Monoclinic Ca2AgO3 from first principles

The starting structure is a calculated one from the Alexandria database (agm005869357).

VASP relaxed the cell in r2SCAN, with PBE PAW potentials (O, Ca_sv, Ag), a 520 eV cutoff, Gaussian smearing of 0.1 eV. That geometry also served for RPA@r2SCAN (VASP). A copy was also relaxed with PBEsol (VASP) and the machine-learned potential SevenNet-l3i5.

Computing times, on virtual CPUs of a shared Intel Xeon server
Method | k-points | One run
r2SCAN (VASP) | 9×9×11 | not given
r2SCAN (GPAW) | 9×9×11 | 7.7 min on 8 CPUs
PBEsol (VASP) | 9×9×11 | not given
OFR2 (VASP) | 9×9×11 | not given
RPA@r2SCAN (VASP) | n/a | not given
SevenNet-l3i5 | n/a | under 1 s on 1 CPU
One run is the wall time to compute the 6-atom cell from scratch, at fixed geometry with those k-points, plus any analysis of its bands, orbitals and charges, which differs between methods. The RPA's time for a cell covers about twenty starts of its program, on the primitive cell and several k-meshes, which count as one run.

A machine-learned potential finds that this structure, once disturbed, distorts and gains at least 7 meV per atom. The RPA's numerical error is about 5 meV per atom in a crystal with a clear gap and 15 in one without, or at times three times that, so it doesn't resolve smaller differences. The density of states is a broadened average over interpolated bands, and can be 20% or more from the value at the Fermi level itself.

The crystal is monoclinic (C2/m). Its primitive cell in POSCAR format:
Ca2AgO3
1.0
5.1912 -2.3236 -0.0115
5.1912 2.3236 -0.0115
-0.7201 0 3.3735
O Ca Ag
3 2 1
Direct
0.5 0.5 0
0.1739 0.1739 0.7473
0.8261 0.8261 0.2527
0.3347 0.3347 0.347
0.6653 0.6653 0.653
0 0 0

Property | Method and value
Formation energy (eV/atom) | r2SCAN gives −2.220, PBEsol gives −2.088, RPA@r2SCAN gives −2.155, SevenNet-l3i5 gives −1.984
Volume per atom (Å³) | r2SCAN gives 13.56, PBEsol gives 13.28, SevenNet-l3i5 gives 14.05
Bulk modulus (GPa) | SevenNet-l3i5 gives 84
Density of states within 0.4 eV of E_F (states/eV per atom) | r2SCAN gives 0.18, PBEsol gives 0.19

It has no band gap in r2SCAN, and the states at the Fermi level are mainly O p and Ag d. The hybrid HSE06 in the program VASP has no result, as it failed a test of convergence.

At 0 K, SevenNet-l3i5 finds it unstable, with imaginary vibration in a supercell of 48 atoms (down to 224i cm⁻¹).